Hexagonal BaScIr6Si4 from first principles

This crystal was built from BaZrIr6Si4 (P6/mmm; itself made from LaRu3Si2 by substitution) by replacing Zr by Ti, then replacing Ti by Sc.

How was it computed?
PBEsol: plane-wave DFT (Quantum ESPRESSO), gave the structure
PET-OMAD-S: machine-learned potential, relaxed for itself

Computing times, on virtual CPUs of a shared server
Method | k-points | One run
PBEsol (Quantum ESPRESSO) | 7×7×5 | 1.8 min on 8 CPUs
r2SCAN (VASP) | 7×7×5 | not given
PET-OMAD-S | n/a | under 1 s on 1 CPU
One run is the wall time to compute the 12-atom cell from scratch, at fixed geometry with those k-points, plus any analysis of its bands, orbitals and charges, which differs between methods.

A machine-learned potential finds that this structure, once disturbed, distorts and gains at least 32 meV per atom. The density of states is a broadened average over interpolated bands, and can be 20% or more from the value at the Fermi level itself.

Where are the atoms?
data_BaScIr6Si4
_symmetry_space_group_name_H-M 'P6/mmm'
_symmetry_Int_Tables_number 191
_cell_length_a 5.574
_cell_length_b 5.574
_cell_length_c 7.296
_cell_angle_alpha 90
_cell_angle_beta 90
_cell_angle_gamma 120
loop_
_atom_site_label
_atom_site_fract_x
_atom_site_fract_y
_atom_site_fract_z
Si1 0.3333 0.6667 0
Si2 0.3333 0.6667 0.5
Sc1 0 0 0
Ba1 0 0 0.5
Ir1 0 0.5 0.2429

What does the calculation predict?
Property | PBEsol | PET-OMAD-S
Formation energy (eV/atom) | −0.698 | −0.721
Volume per atom (Å³) | 16.36 | 16.32
Density of states within 0.4 eV of E_F (states/eV per atom) | 0.33 | n/a

It has no band gap in PBEsol. With 9×9×6 k-points in place of 7×7×5, PBEsol gives a density of states within 0.4 eV of E_F of 0.38 states/eV per atom.

What is known of its stability?
At 0 K, PET-OMAD-S finds it unstable, with imaginary vibration at the zone centre (down to 83i cm⁻¹).